Orthorhombic Cr5FeAs3 from first principles

The starting structure is that of Cr2P (Imm2), with the Cr on one of its sites replaced by Fe, and P replaced by As.

Method
VASP relaxed the atoms and the lattice in PBE, with PBE PAW potentials (Cr_pv, Fe_pv, As), a 520 eV cutoff, Gaussian smearing of 0.1 eV and 5×5×5 k-points along the computed cell's own vectors. The spins are collinear and spin–orbit coupling is left out, so no moment has an orbital part. An atom's moment is the part within a sphere round it, so the atoms' moments needn't add up to the cell's. In a test, such moments on V to Ni lay typically 0.2 to 0.4 μB from measured ordered moments. In a test, a search of spin orders like the one below ended with antiparallel spins for three in four known antiferromagnets, and with parallel ones for seven in eight ferromagnets.

Computing times, on virtual CPUs of a shared Intel Xeon server
Method | k-points | Work | Runs | Total CPU time
PBE (VASP) | 5×5×5 | 1 cell of 18 atoms, relaxed | 8 | 7 h
A total includes any relaxation, mostly from another method's geometry, and further runs for band edges, spin states, other properties or references, whose cells and meshes can differ.

The PBE formation energy is against the pure elements, each relaxed by the same method, and has no fitted corrections. In a test on known compounds, such values lay typically 0.05 eV per atom from measured enthalpies, and over 0.18 in one case of ten. It doesn't show whether the crystal is stable against other compounds.

Results
Property | Method and value
Net spin moment of the 18-atom cell | PBE gives 8.75 μB
Formation energy | PBE gives −0.049 eV/atom
Volume | PBE gives 13.34 Å³ per atom

In PBE the state given has antiparallel spins that don't cancel, and no gap or one of under 0.1 eV. Its spins started with sizes of 3 μB on Cr and 3 μB on Fe. The crystal was first relaxed from a start with parallel spins, and two other patterns of signs were then tried at that geometry. The first state is the one given. The nearest other had antiparallel spins that don't cancel, with a net moment of 5.82 μB for this cell, and lay within 1 meV per atom of Cr of it, above or below. So small a difference leaves the true order open. The relaxation kept the symmetry of the atoms and their starting spins. Any distortions of under 0.02 Å were then averaged out.

Structure
The crystal is orthorhombic, Imm2 (No. 44), with a = 6.949 Å, b = 10.722 Å, c = 6.446 Å. These and the sites are of the conventional cell, and the computed one has 18 atoms.

Element | Site | Position | Spin moment in PBE (μB)
Cr | 8e | 0.2905, 0.1222, 0.1285 | −1.43
Cr | 4d | 0, 0.2772, 0.2758 | 2.44
Cr | 4d | 0, 0.2116, 0.8331 | 2.31
Cr | 2b | 1/2, 0, 0.4158 | 2.57
Cr | 2a | 0, 0, 0.3927 | 1.88
Fe | 4c | 0.2078, 0, 0.7467 | 0.24
As | 8e | 0.2627, 0.3364, 0.0083 | −0.05
As | 2b | 0, 1/2, 0.4068 | 0.01
As | 2a | 0, 0, 0.0248 | 0.01